Relaxed structures: TiSnS2Se2

Biaxial strain was applied to TiSnS2Se2 in the (0001) plane. Positive strain is tensile. The atoms and the rest of the lattice relaxed, so that the only stress is the imposed one.

TiSnS2Se2 (P3m1), relaxed in PBE+D3(BJ) (VASP):
{"group": "P3m1", "cell": {"a": 3.606, "c": 11.742}, "sites": [["S", "1b", "1/3", "2/3", 0.2552], ["S", "1c", "2/3", "1/3", 0.7436], ["Se", "1a", 0, 0, 0.5032], ["Se", "1a", 0, 0, 0.9851], ["Sn", "1c", "2/3", "1/3", 0.127], ["Ti", "1b", "1/3", "2/3", 0.636]]}

TiSnS2Se2 (P3m1), -1% biaxial strain in the (0001) plane, relaxed in PBE+D3(BJ) (VASP):
{"group": "P3m1", "cell": {"a": 3.57, "c": 11.815}, "sites": [["S", "1b", "1/3", "2/3", 0.2552], ["S", "1c", "2/3", "1/3", 0.7446], ["Se", "1a", 0, 0, 0.5028], ["Se", "1a", 0, 0, 0.9847], ["Sn", "1c", "2/3", "1/3", 0.1267], ["Ti", "1b", "1/3", "2/3", 0.636]]}

TiSnS2Se2 (P3m1), -2% biaxial strain in the (0001) plane, relaxed in PBE+D3(BJ) (VASP):
{"group": "P3m1", "cell": {"a": 3.534, "c": 11.889}, "sites": [["S", "1b", "1/3", "2/3", 0.255], ["S", "1c", "2/3", "1/3", 0.7458], ["Se", "1a", 0, 0, 0.5025], ["Se", "1a", 0, 0, 0.9841], ["Sn", "1c", "2/3", "1/3", 0.1264], ["Ti", "1b", "1/3", "2/3", 0.6362]]}

TiSnS2Se2 (P3m1), -3% biaxial strain in the (0001) plane, relaxed in PBE+D3(BJ) (VASP):
{"group": "P3m1", "cell": {"a": 3.498, "c": 11.957}, "sites": [["S", "1b", "1/3", "2/3", 0.2553], ["S", "1c", "2/3", "1/3", 0.7466], ["Se", "1a", 0, 0, 0.502], ["Se", "1a", 0, 0, 0.9837], ["Sn", "1c", "2/3", "1/3", 0.1264], ["Ti", "1b", "1/3", "2/3", 0.636]]}

TiSnS2Se2 (P3m1), -3% biaxial strain in the (0001) plane, other dimensions held, relaxed in PBE+D3(BJ) (VASP):
{"group": "P3m1", "cell": {"a": 3.498, "c": 11.741}, "sites": [["S", "1b", "1/3", "2/3", 0.2577], ["S", "1c", "2/3", "1/3", 0.7481], ["Se", "1a", 0, 0, 0.4999], ["Se", "1a", 0, 0, 0.9818], ["Sn", "1c", "2/3", "1/3", 0.1267], ["Ti", "1b", "1/3", "2/3", 0.6358]]}
